Relaxed structures: Sc2HfN3

In Sc2HfN3, one N atom in 12 (next to 3 Hf and 3 Sc) was replaced by C or P. All runs used one cell of 24 atoms, in which the atoms and the lattice relaxed.

Sc2HfN3 (P-3m1), relaxed in r2SCAN+SOC:
{"group": "P-3m1", "cell": {"a": 3.185, "c": 7.805}, "sites": [["Hf", "1a", 0, 0, 0], ["N", "1b", 0, 0, 0.5], ["N", "2d", "1/3", "2/3", 0.8373], ["Sc", "2d", "1/3", "2/3", 0.3372]]}

Sc2HfN3 (P-3m1), relaxed in HSEsol:
{"group": "P-3m1", "cell": {"a": 3.158, "c": 7.738}, "sites": [["Hf", "1a", 0, 0, 0], ["N", "1b", 0, 0, 0.5], ["N", "2d", "1/3", "2/3", 0.8355], ["Sc", "2d", "1/3", "2/3", 0.3368]]}

Sc2HfN3 (P-3m1), relaxed in HSE06:
{"group": "P-3m1", "cell": {"a": 3.179, "c": 7.791}, "sites": [["Hf", "1a", 0, 0, 0], ["N", "1b", 0, 0, 0.5], ["N", "2d", "1/3", "2/3", 0.8358], ["Sc", "2d", "1/3", "2/3", 0.3369]]}

C substituting for N (next to 3 Hf and 3 Sc) in Sc2HfN3 (P-3m1), 1 in 12, relaxed in r2SCAN:
{"group": "P3m1", "cell": {"a": 6.39, "c": 7.831}, "sites": [["C", "1a", 0, 0, 0.8375], ["Hf", "1c", "2/3", "1/3", 0.9999], ["Hf", "3d", 0.1657, 0.3313, 0.9989], ["N", "1b", "1/3", "2/3", 0.1643], ["N", "1c", "2/3", "1/3", 0.4978], ["N", "3d", 0.1674, 0.3349, 0.4982], ["N", "3d", 0.3351, 0.1675, 0.1635], ["N", "3d", 0.5001, 0.0002, 0.8382], ["Sc", "1a", 0, 0, 0.3382], ["Sc", "1b", "1/3", "2/3", 0.6626], ["Sc", "3d", 0.0002, 0.5001, 0.3378], ["Sc", "3d", 0.3334, 0.1667, 0.6633]]}

C substituting for N (next to 3 Hf and 3 Sc) in Sc2HfN3 (P-3m1), 1 in 12, relaxed in PBEsol:
{"group": "P3m1", "cell": {"a": 6.347, "c": 7.777}, "sites": [["C", "1a", 0, 0, 0.8364], ["Hf", "1c", "2/3", "1/3", 0.9999], ["Hf", "3d", 0.1659, 0.3318, 0.9992], ["N", "1b", "1/3", "2/3", 0.1651], ["N", "1c", "2/3", "1/3", 0.498], ["N", "3d", 0.1674, 0.3348, 0.4984], ["N", "3d", 0.3349, 0.1674, 0.1644], ["N", "3d", 0.5001, 0.0002, 0.8372], ["Sc", "1a", 0, 0, 0.338], ["Sc", "1b", "1/3", "2/3", 0.6627], ["Sc", "3d", 0.0001, 0.5001, 0.3376], ["Sc", "3d", 0.3338, 0.1669, 0.6632]]}

C substituting for N (next to 3 Hf and 3 Sc) in Sc2HfN3 (P-3m1), 1 in 12, relaxed in r2SCAN+SOC:
{"group": "P3m1", "cell": {"a": 6.388, "c": 7.83}, "sites": [["C", "1a", 0, 0, 0.8376], ["Hf", "1c", "2/3", "1/3", 0.9999], ["Hf", "3d", 0.1657, 0.3313, 0.9989], ["N", "1b", "1/3", "2/3", 0.1641], ["N", "1c", "2/3", "1/3", 0.4978], ["N", "3d", 0.1674, 0.3349, 0.4982], ["N", "3d", 0.3351, 0.1675, 0.1634], ["N", "3d", 0.5001, 0.0002, 0.8383], ["Sc", "1a", 0, 0, 0.3382], ["Sc", "1b", "1/3", "2/3", 0.6626], ["Sc", "3d", 0.0002, 0.5001, 0.3378], ["Sc", "3d", 0.3334, 0.1667, 0.6633]]}

C substituting for N (next to 3 Hf and 3 Sc) in Sc2HfN3 (P-3m1), 1 in 12, relaxed in HSEsol:
{"group": "P3m1", "cell": {"a": 6.335, "c": 7.767}, "sites": [["C", "1a", 0, 0, 0.8362], ["Hf", "1c", "2/3", "1/3", 0.9998], ["Hf", "3d", 0.1658, 0.3315, 0.9991], ["N", "1b", "1/3", "2/3", 0.1654], ["N", "1c", "2/3", "1/3", 0.4978], ["N", "3d", 0.1675, 0.3349, 0.4981], ["N", "3d", 0.3349, 0.1675, 0.165], ["N", "3d", 0.5001, 0.0002, 0.8368], ["Sc", "1a", 0, 0, 0.3379], ["Sc", "1b", "1/3", "2/3", 0.6629], ["Sc", "3d", 0.0001, 0.5001, 0.3376], ["Sc", "3d", 0.3336, 0.1668, 0.6635]]}

C substituting for N (next to 3 Hf and 3 Sc) in Sc2HfN3 (P-3m1), 1 in 12, relaxed in HSE06:
{"group": "P3m1", "cell": {"a": 6.377, "c": 7.819}, "sites": [["C", "1a", 0, 0, 0.8364], ["Hf", "1c", "2/3", "1/3", 0.9998], ["Hf", "3d", 0.1657, 0.3313, 0.9989], ["N", "1b", "1/3", "2/3", 0.1651], ["N", "1c", "2/3", "1/3", 0.4977], ["N", "3d", 0.1675, 0.335, 0.498], ["N", "3d", 0.335, 0.1675, 0.1647], ["N", "3d", 0.5001, 0.0002, 0.8371], ["Sc", "1a", 0, 0, 0.338], ["Sc", "1b", "1/3", "2/3", 0.6628], ["Sc", "3d", 0.0001, 0.5001, 0.3377], ["Sc", "3d", 0.3333, 0.1667, 0.6636]]}

P substituting for N (next to 3 Hf and 3 Sc) in Sc2HfN3 (P-3m1), 1 in 12, relaxed in r2SCAN:
{"group": "P3m1", "cell": {"a": 6.471, "c": 7.93}, "sites": [["Hf", "1c", "2/3", "1/3", 0.9998], ["Hf", "3d", 0.1728, 0.3457, 0.01], ["N", "1b", "1/3", "2/3", 0.1709], ["N", "1c", "2/3", "1/3", 0.4938], ["N", "3d", 0.1685, 0.3369, 0.4971], ["N", "3d", 0.3359, 0.168, 0.1653], ["N", "3d", 0.5005, 0.001, 0.8409], ["P", "1a", 0, 0, 0.826], ["Sc", "1a", 0, 0, 0.3391], ["Sc", "1b", "1/3", "2/3", 0.6639], ["Sc", "3d", 0.0015, 0.5007, 0.3362], ["Sc", "3d", 0.3503, 0.1751, 0.6526]]}

P substituting for N (next to 3 Hf and 3 Sc) in Sc2HfN3 (P-3m1), 1 in 12, relaxed in PBEsol:
{"group": "P3m1", "cell": {"a": 6.427, "c": 7.873}, "sites": [["Hf", "1c", "2/3", "1/3", 0.9998], ["Hf", "3d", 0.1729, 0.3458, 0.0104], ["N", "1b", "1/3", "2/3", 0.1721], ["N", "1c", "2/3", "1/3", 0.4932], ["N", "3d", 0.1683, 0.3366, 0.4976], ["N", "3d", 0.3355, 0.1678, 0.1661], ["N", "3d", 0.5004, 0.0009, 0.8398], ["P", "1a", 0, 0, 0.8248], ["Sc", "1a", 0, 0, 0.3389], ["Sc", "1b", "1/3", "2/3", 0.6642], ["Sc", "3d", 0.0014, 0.5007, 0.3361], ["Sc", "3d", 0.3509, 0.1755, 0.6523]]}

P substituting for N (next to 3 Hf and 3 Sc) in Sc2HfN3 (P-3m1), 1 in 12, relaxed in r2SCAN+SOC:
{"group": "P3m1", "cell": {"a": 6.469, "c": 7.929}, "sites": [["Hf", "1c", "2/3", "1/3", 0.9998], ["Hf", "3d", 0.1729, 0.3457, 0.01], ["N", "1b", "1/3", "2/3", 0.1708], ["N", "1c", "2/3", "1/3", 0.4938], ["N", "3d", 0.1685, 0.3369, 0.4971], ["N", "3d", 0.3359, 0.168, 0.1652], ["N", "3d", 0.5005, 0.001, 0.8411], ["P", "1a", 0, 0, 0.8262], ["Sc", "1a", 0, 0, 0.3391], ["Sc", "1b", "1/3", "2/3", 0.6639], ["Sc", "3d", 0.0015, 0.5007, 0.3362], ["Sc", "3d", 0.3502, 0.1751, 0.6526]]}

P substituting for N (next to 3 Hf and 3 Sc) in Sc2HfN3 (P-3m1), 1 in 12, relaxed in HSEsol:
{"group": "P3m1", "cell": {"a": 6.414, "c": 7.859}, "sites": [["Hf", "1c", "2/3", "1/3", 0.9998], ["Hf", "3d", 0.173, 0.346, 0.0098], ["N", "1b", "1/3", "2/3", 0.1729], ["N", "1c", "2/3", "1/3", 0.4939], ["N", "3d", 0.1684, 0.3368, 0.4973], ["N", "3d", 0.3358, 0.1679, 0.1669], ["N", "3d", 0.5007, 0.0014, 0.8389], ["P", "1a", 0, 0, 0.8251], ["Sc", "1a", 0, 0, 0.3388], ["Sc", "1b", "1/3", "2/3", 0.6644], ["Sc", "3d", 0.0017, 0.5008, 0.3358], ["Sc", "3d", 0.3508, 0.1754, 0.6531]]}

P substituting for N (next to 3 Hf and 3 Sc) in Sc2HfN3 (P-3m1), 1 in 12, relaxed in HSE06:
{"group": "P3m1", "cell": {"a": 6.458, "c": 7.914}, "sites": [["Hf", "1c", "2/3", "1/3", 0.9998], ["Hf", "3d", 0.173, 0.346, 0.0097], ["N", "1b", "1/3", "2/3", 0.1725], ["N", "1c", "2/3", "1/3", 0.4943], ["N", "3d", 0.1685, 0.3369, 0.4971], ["N", "3d", 0.336, 0.168, 0.1667], ["N", "3d", 0.5007, 0.0014, 0.8393], ["P", "1a", 0, 0, 0.8253], ["Sc", "1a", 0, 0, 0.3389], ["Sc", "1b", "1/3", "2/3", 0.6641], ["Sc", "3d", 0.0017, 0.5009, 0.3358], ["Sc", "3d", 0.3505, 0.1752, 0.6531]]}
